Relaxed structures: Sn2Ge5Si

The amount of Sb in Sn2Ge5Si was varied, by putting it in place of one Sn atom (next to 4 Ge) in cells of 32 and 16 atoms. In each cell the atoms and the lattice relaxed.

Sn2Ge5Si (P3m1), relaxed in r2SCAN (VASP):
{"group": "P3m1", "cell": {"a": 4.155, "c": 13.6}, "sites": [["Ge", "1a", 0, 0, 0.091], ["Ge", "1a", 0, 0, 0.5859], ["Ge", "1a", 0, 0, 0.9099], ["Ge", "1b", "1/3", "2/3", 0.8538], ["Ge", "1c", "2/3", "1/3", 0.1472], ["Si", "1a", 0, 0, 0.4107], ["Sn", "1b", "1/3", "2/3", 0.6582], ["Sn", "1c", "2/3", "1/3", 0.3433]]}

Sn2Ge5Si (P3m1), relaxed in PBEsol (VASP):
{"group": "P3m1", "cell": {"a": 4.147, "c": 13.566}, "sites": [["Ge", "1a", 0, 0, 0.0912], ["Ge", "1a", 0, 0, 0.5857], ["Ge", "1a", 0, 0, 0.9098], ["Ge", "1b", "1/3", "2/3", 0.8544], ["Ge", "1c", "2/3", "1/3", 0.1468], ["Si", "1a", 0, 0, 0.4105], ["Sn", "1b", "1/3", "2/3", 0.6586], ["Sn", "1c", "2/3", "1/3", 0.3429]]}

Sn2Ge5Si (P3m1), relaxed in TPSS (VASP):
{"group": "P3m1", "cell": {"a": 4.2, "c": 13.73}, "sites": [["Ge", "1a", 0, 0, 0.0913], ["Ge", "1a", 0, 0, 0.5856], ["Ge", "1a", 0, 0, 0.9098], ["Ge", "1b", "1/3", "2/3", 0.8538], ["Ge", "1c", "2/3", "1/3", 0.1474], ["Si", "1a", 0, 0, 0.4105], ["Sn", "1b", "1/3", "2/3", 0.6581], ["Sn", "1c", "2/3", "1/3", 0.3435]]}

Sn2Ge5Si (P3m1), relaxed in optB88-vdW (CP2K):
{"group": "P3m1", "cell": {"a": 4.235, "c": 13.853}, "sites": [["Ge", "1a", 0, 0, 0.0912], ["Ge", "1a", 0, 0, 0.5852], ["Ge", "1a", 0, 0, 0.91], ["Ge", "1b", "1/3", "2/3", 0.8536], ["Ge", "1c", "2/3", "1/3", 0.1478], ["Si", "1a", 0, 0, 0.4105], ["Sn", "1b", "1/3", "2/3", 0.6575], ["Sn", "1c", "2/3", "1/3", 0.3443]]}

Sb substituting for Sn (next to 4 Ge) in Sn2Ge5Si (P3m1), 12.5% Sb, relaxed in r2SCAN (VASP):
{"group": "P3m1", "cell": {"a": 8.338, "c": 13.59}, "sites": [["Ge", "1a", 0, 0, 0.8577], ["Ge", "1b", "1/3", "2/3", 0.0926], ["Ge", "1b", "1/3", "2/3", 0.5835], ["Ge", "1b", "1/3", "2/3", 0.9116], ["Ge", "1c", "2/3", "1/3", 0.1465], ["Ge", "3d", 0.0012, 0.5006, 0.8552], ["Ge", "3d", 0.1666, 0.3331, 0.1463], ["Ge", "3d", 0.3327, 0.1663, 0.0911], ["Ge", "3d", 0.3357, 0.1679, 0.9092], ["Ge", "3d", 0.3405, 0.1702, 0.5852], ["Sb", "1a", 0, 0, 0.6567], ["Si", "1b", "1/3", "2/3", 0.4087], ["Si", "3d", 0.3315, 0.1658, 0.4096], ["Sn", "1c", "2/3", "1/3", 0.3448], ["Sn", "3d", 0.0047, 0.5023, 0.6599], ["Sn", "3d", 0.1669, 0.3337, 0.3427]]}

Sb substituting for Sn (next to 4 Ge) in Sn2Ge5Si (P3m1), 12.5% Sb, relaxed in PBEsol (VASP):
{"group": "P3m1", "cell": {"a": 8.322, "c": 13.552}, "sites": [["Ge", "1a", 0, 0, 0.8574], ["Ge", "1b", "1/3", "2/3", 0.0931], ["Ge", "1b", "1/3", "2/3", 0.5834], ["Ge", "1b", "1/3", "2/3", 0.9117], ["Ge", "1c", "2/3", "1/3", 0.1464], ["Ge", "3d", 0.0013, 0.5007, 0.8556], ["Ge", "3d", 0.1665, 0.333, 0.1462], ["Ge", "3d", 0.3326, 0.1663, 0.0912], ["Ge", "3d", 0.3355, 0.1677, 0.909], ["Ge", "3d", 0.3413, 0.1707, 0.5853], ["Sb", "1a", 0, 0, 0.6563], ["Si", "1b", "1/3", "2/3", 0.4083], ["Si", "3d", 0.3314, 0.1657, 0.4094], ["Sn", "1c", "2/3", "1/3", 0.3448], ["Sn", "3d", 0.005, 0.5025, 0.6602], ["Sn", "3d", 0.1668, 0.3337, 0.3425]]}

Sb substituting for Sn (next to 4 Ge) in Sn2Ge5Si (P3m1), 12.5% Sb, relaxed in TPSS (VASP):
{"group": "P3m1", "cell": {"a": 8.427, "c": 13.716}, "sites": [["Ge", "1a", 0, 0, 0.8567], ["Ge", "1b", "1/3", "2/3", 0.0933], ["Ge", "1b", "1/3", "2/3", 0.5833], ["Ge", "1b", "1/3", "2/3", 0.9118], ["Ge", "1c", "2/3", "1/3", 0.1467], ["Ge", "3d", 0.0014, 0.5007, 0.8551], ["Ge", "3d", 0.1665, 0.333, 0.1467], ["Ge", "3d", 0.3326, 0.1663, 0.0913], ["Ge", "3d", 0.3356, 0.1678, 0.9089], ["Ge", "3d", 0.3415, 0.1707, 0.5851], ["Sb", "1a", 0, 0, 0.6556], ["Si", "1b", "1/3", "2/3", 0.4084], ["Si", "3d", 0.3316, 0.1658, 0.4096], ["Sn", "1c", "2/3", "1/3", 0.3452], ["Sn", "3d", 0.0051, 0.5025, 0.6597], ["Sn", "3d", 0.1668, 0.3336, 0.3432]]}

Sb substituting for Sn (next to 4 Ge) in Sn2Ge5Si (P3m1), 12.5% Sb, relaxed in optB88-vdW (CP2K):
{"group": "P3m1", "cell": {"a": 8.497, "c": 13.857}, "sites": [["Ge", "1a", 0, 0, 0.8575], ["Ge", "1b", "1/3", "2/3", 0.0929], ["Ge", "1b", "1/3", "2/3", 0.583], ["Ge", "1b", "1/3", "2/3", 0.912], ["Ge", "1c", "2/3", "1/3", 0.1468], ["Ge", "3d", 0.0014, 0.5007, 0.8548], ["Ge", "3d", 0.1666, 0.3332, 0.1472], ["Ge", "3d", 0.3326, 0.1663, 0.0913], ["Ge", "3d", 0.3359, 0.168, 0.9096], ["Ge", "3d", 0.3417, 0.1708, 0.5842], ["Sb", "1a", 0, 0, 0.6553], ["Si", "1b", "1/3", "2/3", 0.4088], ["Si", "3d", 0.3317, 0.1659, 0.4093], ["Sn", "1c", "2/3", "1/3", 0.3456], ["Sn", "3d", 0.0049, 0.5024, 0.6589], ["Sn", "3d", 0.1669, 0.3337, 0.344]]}

Sb substituting for Sn (next to 4 Ge) in Sn2Ge5Si (P3m1), 25% Sb, relaxed in r2SCAN (VASP):
16
Lattice="2.086 -3.6131 0 -4.172 0 0 0 0 -27.2791" pbc="T T T"
Ge 0 0 -26.019
Ge -2.086 -1.204 -25.268
Sn -2.086 -1.204 -22.598
Ge 0 0 -21.636
Si 0 0 -19.251
Sn 0 -2.409 -18.356
Ge 0 -2.409 -15.675
Ge 0 0 -14.919
Ge 0 0 -12.445
Ge -2.086 -1.204 -11.745
Sb -2.086 -1.204 -9.041
Ge 0 0 -7.944
Si 0 0 -5.546
Sn 0 -2.409 -4.637
Ge 0 -2.409 -1.95
Ge 0 0 -1.203

Sb substituting for Sn (next to 4 Ge) in Sn2Ge5Si (P3m1), 25% Sb, relaxed in PBEsol (VASP):
16
Lattice="2.0811 -3.6046 0 -4.1622 0 0 0 0 -27.2183" pbc="T T T"
Ge 0 0 -25.962
Ge -2.081 -1.202 -25.216
Sn -2.081 -1.202 -22.552
Ge 0 0 -21.584
Si 0 0 -19.204
Sn 0 -2.403 -18.306
Ge 0 -2.403 -15.634
Ge 0 0 -14.886
Ge 0 0 -12.414
Ge -2.081 -1.202 -11.725
Sb -2.081 -1.202 -9.029
Ge 0 0 -7.926
Si 0 0 -5.531
Sn 0 -2.403 -4.626
Ge 0 -2.403 -1.947
Ge 0 0 -1.206

Sb substituting for Sn (next to 4 Ge) in Sn2Ge5Si (P3m1), 25% Sb, relaxed in TPSS (VASP):
16
Lattice="2.1075 -3.6503 0 -4.215 0 0 0 0 -27.5386" pbc="T T T"
Ge 0 0 -26.261
Ge -2.108 -1.217 -25.502
Sn -2.108 -1.217 -22.805
Ge 0 0 -21.84
Si 0 0 -19.433
Sn 0 -2.434 -18.536
Ge 0 -2.434 -15.829
Ge 0 0 -15.065
Ge 0 0 -12.56
Ge -2.108 -1.217 -11.855
Sb -2.108 -1.217 -9.128
Ge 0 0 -8.019
Si 0 0 -5.598
Sn 0 -2.434 -4.686
Ge 0 -2.434 -1.973
Ge 0 0 -1.217

Sb substituting for Sn (next to 4 Ge) in Sn2Ge5Si (P3m1), 25% Sb, relaxed in optB88-vdW (CP2K):
16
Lattice="2.125 -3.6805 0 -4.2499 0 0 0 0 -27.8736" pbc="T T T"
Ge 0 0 -26.578
Ge -2.125 -1.227 -25.803
Sn -2.125 -1.227 -23.078
Ge 0 0 -22.102
Si 0 0 -19.679
Sn 0 -2.454 -18.782
Ge 0 -2.454 -16.043
Ge 0 0 -15.262
Ge 0 0 -12.738
Ge -2.125 -1.227 -12.013
Sb -2.125 -1.227 -9.235
Ge 0 0 -8.092
Si 0 0 -5.647
Sn 0 -2.454 -4.735
Ge 0 -2.454 -1.986
Ge 0 0 -1.215
